Computed properties of NbSeSBr2 (P-1)

The starting structure is that of NbSe2Br2 (P-1), with half of the Se replaced by S in one ordered arrangement.

Method
The geometry is from PBE+D3(BJ) (GPAW, 450 eV cutoff) under symmetry constraints. Single-point runs followed with the hybrid HSE06@PBE (GPAW). Values from the machine-learned potential PET-OMat-S+D3(BJ) follow a separate relaxation.

Computing times, on virtual CPUs of a shared server
Method | k-points | One run
PBE+D3(BJ) (GPAW) | 5×5×4 | 3.9 min on 4 CPUs
HSE06@PBE (GPAW) | 3×3×2 | 3.3 min on 2 CPUs
PET-OMat-S+D3(BJ) | n/a | under 1 s on 1 CPU
One run is the wall time to compute the 10-atom cell from scratch, at fixed geometry with those k-points, plus any analysis of its bands, orbitals and charges, which differs between methods.

The formation energy's elemental references include the Br2 molecule and the S8 molecule.

Properties
Property | Method and value
Band gap (eV) | PBE+D3(BJ) gives 1.22, HSE06@PBE gives 1.90
Formation energy (eV/atom) | PBE+D3(BJ) gives −0.965, PET-OMat-S+D3(BJ) gives −0.975
Volume per atom (Å³) | PBE+D3(BJ) gives 24.69, PET-OMat-S+D3(BJ) gives 24.60
Bulk modulus (GPa) | PET-OMat-S+D3(BJ) gives 27

In PBE+D3(BJ) the gap is indirect; the valence edge is mainly Nb d; the conduction edge is mainly Se p, S p and Nb d.

Stability
At 0 K, PBE+D3(BJ) finds no imaginary vibration at the zone centre.

Structure
The crystal is triclinic (P-1). Its primitive cell in POSCAR format:
NbSeSBr2
1.0
6.5657 -0.0003 0.0643
3.2732 5.7382 -0.0075
2.8246 1.6307 6.5706
S Se Br Nb
2 2 4 2
Direct
0.7539 0.0338 0.8788
0.2461 0.9662 0.1212
0.0721 0.0917 0.6654
0.9279 0.9083 0.3346
0.5891 0.655 0.7663
0.4109 0.345 0.2337
0.8159 0.5276 0.2334
0.1841 0.4724 0.7666
0.876 0.2513 0.9993
0.124 0.7487 0.0007